PdNi2Sn2 (Pmma)

The starting structure is that of CuCo2Ge2 (Pmma), with Co replaced by Ni, Cu replaced by Pd, and Ge replaced by Sn.

Method
VASP relaxed the atoms and the lattice in PBE, with PBE PAW potentials (Ni_pv, Pd, Sn_d), a 520 eV cutoff, Gaussian smearing of 0.1 eV and 5×6×4 k-points along the computed cell's own vectors. The spins are collinear and spin–orbit coupling is left out, so no moment has an orbital part. An atom's moment is the part within a sphere round it, so the atoms' moments needn't add up to the cell's.

Computing times, on virtual CPUs of a shared server
Method | k-points | Work | Runs | Total CPU time
PBE (VASP) | 5×6×4 | 1 cell of 10 atoms, relaxed | 7 | 4 h
A total includes any relaxation, mostly from another method's geometry, and further runs for band edges, spin states, other properties or references, whose cells and meshes can differ.

The PBE formation energy is against the pure elements, each relaxed by the same method, and has no fitted corrections. In a test on known compounds, such values lay typically 0.05 eV per atom from measured enthalpies, and over 0.18 in one case of ten. It doesn't show whether the crystal is stable against other compounds.

Results
Property | Method and value
Net spin moment of the 10-atom cell | PBE gives 0.00 μB
Formation energy | PBE gives −0.348 eV/atom
Volume | PBE gives 16.34 Å³ per atom

In PBE the state given has no atom with a moment of 0.1 μB or more, and no gap or one of under 0.1 eV. Its spins started with sizes of 1.5 μB on Ni. The crystal was first relaxed from a start with parallel spins, and two other patterns of signs were then tried at that geometry. Both ended with much the same moments as the first. An order that wasn't tried may lie lower. The relaxation kept the symmetry of the atoms and their starting spins. Any distortions of under 0.02 Å were then averaged out.

Structure
The crystal is orthorhombic, Pmma (No. 51), with a = 5.419 Å, b = 4.197 Å, c = 7.184 Å. These and the sites are of the conventional cell, and the computed one has 10 atoms.

Element | Site | Position | Spin moment in PBE (μB)
Ni | 2f | 3/4, 1/2, 0.1771 | 0.00
Ni | 2d | 0, 1/2, 1/2 | 0.00
Pd | 2a | 0, 0, 0 | 0.00
Sn | 2e | 1/4, 0, 0.6256 | 0.00
Sn | 2f | 1/4, 1/2, 0.1860 | 0.00